Relaxed structures: W6MoN7

A uniaxial stress strained W6MoN7 along [010]. Positive strain is tensile. Indices refer to the conventional cell of the ordered crystal (Cm). On the hexagonal axes of the simpler crystal in which Mo and W aren't told apart, [010] is of the type <11-20>. The atoms and the rest of the lattice relaxed, so that the only stress is the imposed one.

W6MoN7 (Cm), -0.5% uniaxial strain along [010], relaxed in PBE:
{"group": "Cm", "cell": {"a": 7.636, "b": 2.853, "c": 13.228, "beta": 90.58}, "sites": [["Mo", "2a", 0.3584, 0.5, 0.0712], ["N", "2a", 0.0007, 0, 0.3326], ["N", "2a", 0.076, 0.5, 0.0467], ["N", "2a", 0.1413, 0, 0.7625], ["N", "2a", 0.2156, 0.5, 0.4759], ["N", "2a", 0.282, 0, 0.1941], ["N", "2a", 0.3581, 0.5, 0.903], ["N", "2a", 0.4272, 0, 0.6191], ["W", "2a", 0.0004, 0, 0.4997], ["W", "2a", 0.072, 0.5, 0.213], ["W", "2a", 0.1426, 0, 0.9302], ["W", "2a", 0.2131, 0.5, 0.6427], ["W", "2a", 0.2855, 0, 0.3568], ["W", "2a", 0.4272, 0, 0.7858]]}

W6MoN7 (Cm), +0.5% uniaxial strain along [010], relaxed in PBE:
{"group": "Cm", "cell": {"a": 7.62, "b": 2.882, "c": 13.19, "beta": 90.53}, "sites": [["Mo", "2a", 0.3585, 0.5, 0.0712], ["N", "2a", 0.0004, 0, 0.3326], ["N", "2a", 0.0759, 0.5, 0.0466], ["N", "2a", 0.1414, 0, 0.7625], ["N", "2a", 0.2154, 0.5, 0.4758], ["N", "2a", 0.2818, 0, 0.194], ["N", "2a", 0.3581, 0.5, 0.9028], ["N", "2a", 0.427, 0, 0.619], ["W", "2a", 0.0005, 0, 0.4999], ["W", "2a", 0.0722, 0.5, 0.2132], ["W", "2a", 0.1427, 0, 0.9302], ["W", "2a", 0.2132, 0.5, 0.6428], ["W", "2a", 0.2854, 0, 0.3569], ["W", "2a", 0.4276, 0, 0.7859]]}

W6MoN7 (Cm), +1% uniaxial strain along [010], relaxed in PBE:
{"group": "Cm", "cell": {"a": 7.613, "b": 2.896, "c": 13.172, "beta": 90.52}, "sites": [["Mo", "2a", 0.3586, 0.5, 0.0712], ["N", "2a", 0.0003, 0, 0.3325], ["N", "2a", 0.0759, 0.5, 0.0465], ["N", "2a", 0.1414, 0, 0.7624], ["N", "2a", 0.2153, 0.5, 0.4758], ["N", "2a", 0.2816, 0, 0.194], ["N", "2a", 0.3581, 0.5, 0.9027], ["N", "2a", 0.4269, 0, 0.619], ["W", "2a", 0.0005, 0, 0.5], ["W", "2a", 0.0724, 0.5, 0.2133], ["W", "2a", 0.1427, 0, 0.9303], ["W", "2a", 0.2133, 0.5, 0.6428], ["W", "2a", 0.2854, 0, 0.3569], ["W", "2a", 0.4277, 0, 0.7859]]}

W6MoN7 (Cm), +1% uniaxial strain along [010], other dimensions held, relaxed in PBE:
{"group": "Cm", "cell": {"a": 7.628, "b": 2.896, "c": 13.209, "beta": 90.55}, "sites": [["Mo", "2a", 0.3586, 0.5, 0.0711], ["N", "2a", 0.0003, 0, 0.3326], ["N", "2a", 0.076, 0.5, 0.0464], ["N", "2a", 0.1414, 0, 0.7624], ["N", "2a", 0.2153, 0.5, 0.4758], ["N", "2a", 0.2815, 0, 0.1942], ["N", "2a", 0.3582, 0.5, 0.9027], ["N", "2a", 0.4269, 0, 0.619], ["W", "2a", 0.0005, 0, 0.5], ["W", "2a", 0.0723, 0.5, 0.2133], ["W", "2a", 0.1427, 0, 0.9303], ["W", "2a", 0.2132, 0.5, 0.6428], ["W", "2a", 0.2854, 0, 0.3569], ["W", "2a", 0.4276, 0, 0.7859]]}
